Relaxed structures: SnSi4CGe4

In SnSi4CGe4, one C atom in 5 was replaced by B or P. All runs used one cell of 50 atoms, in which the atoms and the lattice relaxed.

SnSi4CGe4 (I-4m2), relaxed in r2SCAN+SOC:
{"group": "I-4m2", "cell": {"a": 3.815, "c": 27.429}, "sites": [["C", "2c", 0, 0.5, 0.25], ["Ge", "4f", 0, 0.5, 0.0621], ["Ge", "4f", 0, 0.5, 0.6641], ["Si", "4e", 0, 0, 0.2152], ["Si", "4e", 0, 0, 0.3872], ["Sn", "2a", 0, 0, 0]]}

SnSi4CGe4 (I-4m2), relaxed in HSE06:
{"group": "I-4m2", "cell": {"a": 3.813, "c": 27.429}, "sites": [["C", "2c", 0, 0.5, 0.25], ["Ge", "4f", 0, 0.5, 0.0619], ["Ge", "4f", 0, 0.5, 0.6641], ["Si", "4e", 0, 0, 0.2153], ["Si", "4e", 0, 0, 0.3873], ["Sn", "2a", 0, 0, 0]]}

SnSi4CGe4 (I-4m2), relaxed in HSEsol:
{"group": "I-4m2", "cell": {"a": 3.787, "c": 27.228}, "sites": [["C", "2c", 0, 0.5, 0.25], ["Ge", "4f", 0, 0.5, 0.0619], ["Ge", "4f", 0, 0.5, 0.6641], ["Si", "4e", 0, 0, 0.2155], ["Si", "4e", 0, 0, 0.3873], ["Sn", "2a", 0, 0, 0]]}

B substituting for C in SnSi4CGe4 (I-4m2), 1 in 5, relaxed in r2SCAN:
{"group": "I-4", "cell": {"a": 8.525, "c": 27.646}, "sites": [["B", "2d", 0, 0.5, 0.75], ["C", "8g", 0.0964, 0.2029, 0.2503], ["Ge", "4f", 0, 0.5, 0.1635], ["Ge", "4f", 0, 0.5, 0.5626], ["Ge", "8g", 0.0977, 0.1968, 0.6637], ["Ge", "8g", 0.101, 0.2012, 0.4381], ["Ge", "8g", 0.1029, 0.1993, 0.8364], ["Ge", "8g", 0.1032, 0.1992, 0.0621], ["Si", "4e", 0, 0, 0.2146], ["Si", "4e", 0, 0, 0.3885], ["Si", "8g", 0.0972, 0.7008, 0.112], ["Si", "8g", 0.099, 0.7003, 0.2851], ["Si", "8g", 0.0999, 0.6986, 0.8864], ["Si", "8g", 0.105, 0.7095, 0.7148], ["Sn", "2a", 0, 0, 0], ["Sn", "8g", 0.0999, 0.6996, 0.5001]]}

B substituting for C in SnSi4CGe4 (I-4m2), 1 in 5, relaxed in PBEsol:
{"group": "I-4", "cell": {"a": 8.502, "c": 27.592}, "sites": [["B", "2d", 0, 0.5, 0.75], ["C", "8g", 0.0965, 0.2033, 0.25], ["Ge", "4f", 0, 0.5, 0.1643], ["Ge", "4f", 0, 0.5, 0.5631], ["Ge", "8g", 0.0975, 0.1964, 0.6647], ["Ge", "8g", 0.1012, 0.2013, 0.4377], ["Ge", "8g", 0.1029, 0.1993, 0.8355], ["Ge", "8g", 0.1038, 0.199, 0.0626], ["Si", "4e", 0, 0, 0.2158], ["Si", "4e", 0, 0, 0.3879], ["Si", "8g", 0.0969, 0.7011, 0.1127], ["Si", "8g", 0.0992, 0.7, 0.284], ["Si", "8g", 0.1, 0.6983, 0.8855], ["Si", "8g", 0.1054, 0.7101, 0.716], ["Sn", "2a", 0, 0, 0], ["Sn", "8g", 0.0999, 0.6995, 0.5001]]}

B substituting for C in SnSi4CGe4 (I-4m2), 1 in 5, relaxed in r2SCAN+SOC:
{"group": "I-4", "cell": {"a": 8.525, "c": 27.637}, "sites": [["B", "2d", 0, 0.5, 0.75], ["C", "8g", 0.0964, 0.203, 0.2503], ["Ge", "4f", 0, 0.5, 0.1635], ["Ge", "4f", 0, 0.5, 0.5626], ["Ge", "8g", 0.0977, 0.1968, 0.6637], ["Ge", "8g", 0.101, 0.2011, 0.4381], ["Ge", "8g", 0.1029, 0.1993, 0.8364], ["Ge", "8g", 0.1032, 0.1992, 0.0621], ["Si", "4e", 0, 0, 0.2146], ["Si", "4e", 0, 0, 0.3885], ["Si", "8g", 0.0972, 0.7009, 0.112], ["Si", "8g", 0.099, 0.7003, 0.2851], ["Si", "8g", 0.0999, 0.6986, 0.8864], ["Si", "8g", 0.105, 0.7095, 0.7148], ["Sn", "2a", 0, 0, 0], ["Sn", "8g", 0.0999, 0.6996, 0.5001]]}

B substituting for C in SnSi4CGe4 (I-4m2), 1 in 5, relaxed in HSE06:
{"group": "I-4", "cell": {"a": 8.518, "c": 27.665}, "sites": [["B", "2d", 0, 0.5, 0.75], ["C", "8g", 0.0958, 0.203, 0.2502], ["Ge", "4f", 0, 0.5, 0.1637], ["Ge", "4f", 0, 0.5, 0.5625], ["Ge", "8g", 0.0976, 0.1968, 0.6639], ["Ge", "8g", 0.1011, 0.2012, 0.4381], ["Ge", "8g", 0.1031, 0.1994, 0.8362], ["Ge", "8g", 0.1035, 0.1991, 0.0621], ["Si", "4e", 0, 0, 0.215], ["Si", "4e", 0, 0, 0.3885], ["Si", "8g", 0.097, 0.7009, 0.1121], ["Si", "8g", 0.0995, 0.7, 0.2848], ["Si", "8g", 0.0998, 0.6984, 0.8862], ["Si", "8g", 0.1053, 0.7102, 0.7151], ["Sn", "2a", 0, 0, 0], ["Sn", "8g", 0.0999, 0.6996, 0.5001]]}

P substituting for C in SnSi4CGe4 (I-4m2), 1 in 5, relaxed in r2SCAN:
{"group": "I-4", "cell": {"a": 8.635, "c": 27.26}, "sites": [["C", "8g", 0.0864, 0.2074, 0.2503], ["Ge", "4f", 0, 0.5, 0.1628], ["Ge", "4f", 0, 0.5, 0.5614], ["Ge", "8g", 0.0998, 0.1965, 0.6643], ["Ge", "8g", 0.1024, 0.2006, 0.4382], ["Ge", "8g", 0.1025, 0.1981, 0.8361], ["Ge", "8g", 0.1053, 0.1975, 0.0623], ["P", "2d", 0, 0.5, 0.75], ["Si", "4e", 0, 0, 0.2153], ["Si", "4e", 0, 0, 0.3883], ["Si", "8g", 0.0963, 0.7016, 0.1117], ["Si", "8g", 0.0981, 0.6952, 0.8861], ["Si", "8g", 0.1027, 0.6953, 0.2848], ["Si", "8g", 0.118, 0.7358, 0.7132], ["Sn", "2a", 0, 0, 0], ["Sn", "8g", 0.1002, 0.7006, 0.4995]]}

P substituting for C in SnSi4CGe4 (I-4m2), 1 in 5, relaxed in PBEsol:
{"group": "I-4", "cell": {"a": 8.613, "c": 27.111}, "sites": [["C", "8g", 0.0776, 0.2092, 0.2496], ["Ge", "4f", 0, 0.5, 0.1632], ["Ge", "4f", 0, 0.5, 0.5613], ["Ge", "8g", 0.0991, 0.1995, 0.6667], ["Ge", "8g", 0.1025, 0.2022, 0.8338], ["Ge", "8g", 0.1032, 0.1989, 0.4367], ["Ge", "8g", 0.1063, 0.1959, 0.0636], ["P", "2d", 0, 0.5, 0.75], ["Si", "4e", 0, 0, 0.2163], ["Si", "4e", 0, 0, 0.3856], ["Si", "8g", 0.0968, 0.693, 0.8847], ["Si", "8g", 0.0972, 0.7038, 0.113], ["Si", "8g", 0.1068, 0.6917, 0.2837], ["Si", "8g", 0.1183, 0.7382, 0.7176], ["Sn", "2a", 0, 0, 0], ["Sn", "8g", 0.1001, 0.7019, 0.4988]]}

P substituting for C in SnSi4CGe4 (I-4m2), 1 in 5, relaxed in r2SCAN+SOC:
{"group": "I-4", "cell": {"a": 8.634, "c": 27.257}, "sites": [["C", "8g", 0.0861, 0.2074, 0.2503], ["Ge", "4f", 0, 0.5, 0.1628], ["Ge", "4f", 0, 0.5, 0.5614], ["Ge", "8g", 0.0998, 0.1966, 0.6643], ["Ge", "8g", 0.1023, 0.2006, 0.4381], ["Ge", "8g", 0.1026, 0.1982, 0.8361], ["Ge", "8g", 0.1053, 0.1975, 0.0623], ["P", "2d", 0, 0.5, 0.75], ["Si", "4e", 0, 0, 0.2153], ["Si", "4e", 0, 0, 0.3882], ["Si", "8g", 0.0964, 0.7017, 0.1117], ["Si", "8g", 0.0981, 0.6952, 0.8861], ["Si", "8g", 0.1028, 0.6952, 0.2848], ["Si", "8g", 0.118, 0.7358, 0.7133], ["Sn", "2a", 0, 0, 0], ["Sn", "8g", 0.1002, 0.7006, 0.4995]]}

P substituting for C in SnSi4CGe4 (I-4m2), 1 in 5, relaxed in HSE06:
{"group": "I-4", "cell": {"a": 8.63, "c": 27.256}, "sites": [["C", "8g", 0.086, 0.2068, 0.2503], ["Ge", "4f", 0, 0.5, 0.163], ["Ge", "4f", 0, 0.5, 0.5611], ["Ge", "8g", 0.1002, 0.1966, 0.6643], ["Ge", "8g", 0.1023, 0.1979, 0.836], ["Ge", "8g", 0.1025, 0.2005, 0.4383], ["Ge", "8g", 0.1053, 0.1974, 0.0622], ["P", "2d", 0, 0.5, 0.75], ["Si", "4e", 0, 0, 0.2156], ["Si", "4e", 0, 0, 0.3883], ["Si", "8g", 0.0963, 0.7017, 0.1117], ["Si", "8g", 0.0979, 0.695, 0.8862], ["Si", "8g", 0.1031, 0.6952, 0.2846], ["Si", "8g", 0.1181, 0.7363, 0.7131], ["Sn", "2a", 0, 0, 0], ["Sn", "8g", 0.1002, 0.7008, 0.4994]]}

P substituting for C in SnSi4CGe4 (I-4m2), 1 in 5, relaxed in HSEsol:
{"group": "I-4", "cell": {"a": 8.575, "c": 27.031}, "sites": [["C", "8g", 0.0851, 0.2068, 0.2502], ["Ge", "4f", 0, 0.5, 0.1629], ["Ge", "4f", 0, 0.5, 0.5608], ["Ge", "8g", 0.1003, 0.1968, 0.6644], ["Ge", "8g", 0.1022, 0.1981, 0.8359], ["Ge", "8g", 0.1028, 0.2004, 0.4383], ["Ge", "8g", 0.1055, 0.1971, 0.0622], ["P", "2d", 0, 0.5, 0.75], ["Si", "4e", 0, 0, 0.2157], ["Si", "4e", 0, 0, 0.3882], ["Si", "8g", 0.0963, 0.7019, 0.1117], ["Si", "8g", 0.0976, 0.6946, 0.8862], ["Si", "8g", 0.1037, 0.6947, 0.2845], ["Si", "8g", 0.1181, 0.7365, 0.7133], ["Sn", "2a", 0, 0, 0], ["Sn", "8g", 0.1002, 0.701, 0.4992]]}
